Relaxed structures: HgZn4Te5

In HgZn4Te5, every Zn atom was replaced by Mg or Cd. Each began in the structure of HgZn4Te5, and the atoms and the lattice relaxed within its symmetry.

HgZn4Te5 (R3m), relaxed in PBEsol (VASP):
{"group": "R3m", "cell": {"a": 4.351, "c": 53.455}, "sites": [["Hg", "3a", 0, 0, 0.8987], ["Te", "3a", 0, 0, 0.0501], ["Te", "3a", 0, 0, 0.2537], ["Te", "3a", 0, 0, 0.4484], ["Te", "3a", 0, 0, 0.6517], ["Te", "3a", 0, 0, 0.8467], ["Zn", "3a", 0, 0, 0.0993], ["Zn", "3a", 0, 0, 0.3027], ["Zn", "3a", 0, 0, 0.4977], ["Zn", "3a", 0, 0, 0.7009]]}

HgZn4Te5 (R3m), relaxed in LDA (CP2K):
{"group": "R3m", "cell": {"a": 4.319, "c": 53.105}, "sites": [["Hg", "3a", 0, 0, 0.8987], ["Te", "3a", 0, 0, 0.0501], ["Te", "3a", 0, 0, 0.2538], ["Te", "3a", 0, 0, 0.4484], ["Te", "3a", 0, 0, 0.6518], ["Te", "3a", 0, 0, 0.8466], ["Zn", "3a", 0, 0, 0.0992], ["Zn", "3a", 0, 0, 0.3028], ["Zn", "3a", 0, 0, 0.4976], ["Zn", "3a", 0, 0, 0.701]]}

HgCd4Te5 (R3m), relaxed in LDA (CP2K):
{"group": "R3m", "cell": {"a": 4.567, "c": 55.86}, "sites": [["Cd", "3a", 0, 0, 0.1], ["Cd", "3a", 0, 0, 0.3001], ["Cd", "3a", 0, 0, 0.5], ["Cd", "3a", 0, 0, 0.7], ["Hg", "3a", 0, 0, 0.9], ["Te", "3a", 0, 0, 0.05], ["Te", "3a", 0, 0, 0.2501], ["Te", "3a", 0, 0, 0.4499], ["Te", "3a", 0, 0, 0.65], ["Te", "3a", 0, 0, 0.8499]]}

HgCd4Te5 (Cm), held on the lattice of HgZn4Te5, relaxed in PBEsol (VASP):
{"group": "Cm", "cell": {"a": 7.536, "b": 4.351, "c": 17.995, "beta": 98.02}, "sites": [["Cd", "2a", 0.0999, 0, 0.2997], ["Cd", "2a", 0.2013, 0.5, 0.1001], ["Cd", "2a", 0.2975, 0, 0.9006], ["Cd", "2a", 0.4979, 0, 0.4995], ["Hg", "2a", 0.4034, 0.5, 0.6994], ["Te", "2a", 0.0511, 0, 0.1501], ["Te", "2a", 0.1476, 0.5, 0.9505], ["Te", "2a", 0.2536, 0, 0.7511], ["Te", "2a", 0.3478, 0.5, 0.5492], ["Te", "2a", 0.45, 0, 0.3498]]}

HgCd4Te5 (Cm), held on the lattice of HgZn4Te5, relaxed in LDA (CP2K):
{"group": "Cm", "cell": {"a": 7.48, "b": 4.319, "c": 17.879, "beta": 98.02}, "sites": [["Cd", "2a", 0.0993, 0, 0.2996], ["Cd", "2a", 0.2032, 0.5, 0.1], ["Cd", "2a", 0.2957, 0, 0.9006], ["Cd", "2a", 0.4967, 0, 0.4993], ["Hg", "2a", 0.4048, 0.5, 0.6993], ["Te", "2a", 0.053, 0, 0.1501], ["Te", "2a", 0.146, 0.5, 0.9507], ["Te", "2a", 0.2551, 0, 0.7514], ["Te", "2a", 0.3468, 0.5, 0.5493], ["Te", "2a", 0.4495, 0, 0.3497]]}
